Relaxed structures: In4GaAlP6

One point defect at a time was put into In4GaAlP6: Al-on-P antisite (next to 1 Ga and 3 In); H interstitial. The perfect cell has 24 atoms. Its lattice was held, and the atoms relaxed.

A neutral Al-on-P antisite (next to 1 Ga and 3 In) in In4GaAlP6 (Pm), 24-atom cell, spin-polarized, relaxed in PBE (Quantum ESPRESSO):
24
Lattice="0 -8.1982 0 7.1093 -4.0991 0.0088 0.0125 4.0991 10.0499" pbc="T T T"
In 3.584 -6.166 0.111
In 3.584 -2.032 0.111
P 1.058 -6.138 0.666
P 1.058 -2.061 0.666
P 4.914 -8.198 0.927
P 4.861 -4.099 0.95
In 1.125 -6.143 3.212
In 1.125 -2.055 3.212
Ga 4.903 -8.198 3.275
Ga 4.748 -4.099 3.341
P 2.454 -4.099 4.117
P 5.829 -6.134 4.152
P 5.829 -2.064 4.152
Al 2.56 0 4.203
In 5.911 -6.154 6.723
In 2.373 -4.099 6.712
In 5.911 -2.044 6.723
In 2.348 0 6.787
P 3.559 -6.138 7.634
P 3.559 -2.061 7.634
P 7.099 -8.198 7.654
P 7.068 -4.099 7.66
Al 7.109 -4.099 10.006
Al 7.096 0 10.045

A neutral H interstitial in In4GaAlP6 (Pm), 24-atom cell, relaxed in PBE (Quantum ESPRESSO):
25
Lattice="0 -8.1982 0 7.1093 -4.0991 0.0088 0.0125 4.0991 10.0499" pbc="T T T"
In 3.532 -10.164 0.07
Al 7.087 -8.198 0.082
In 3.532 -6.232 0.07
P 4.872 -4.099 0.533
P 1.061 -6.149 0.782
P 1.061 -2.049 0.782
P 4.868 -8.198 1.034
H 4.892 -4.099 2.024
In 1.157 -6.183 3.339
In 1.157 -2.015 3.339
Ga 4.741 -8.198 3.448
Ga 4.74 -4.099 3.886
P 2.4 -4.099 4.147
P 5.852 -6.186 4.248
P 5.852 -2.012 4.248
P 2.461 0 4.201
In 2.351 -4.099 6.685
In 5.945 -6.159 6.805
In 5.945 -2.04 6.805
In 2.364 0 6.779
P 3.553 -6.122 7.589
P 3.553 -2.076 7.589
P 0.032 -4.099 7.694
P 7.104 -4.099 7.746
Al 0.087 -4.099 10.034
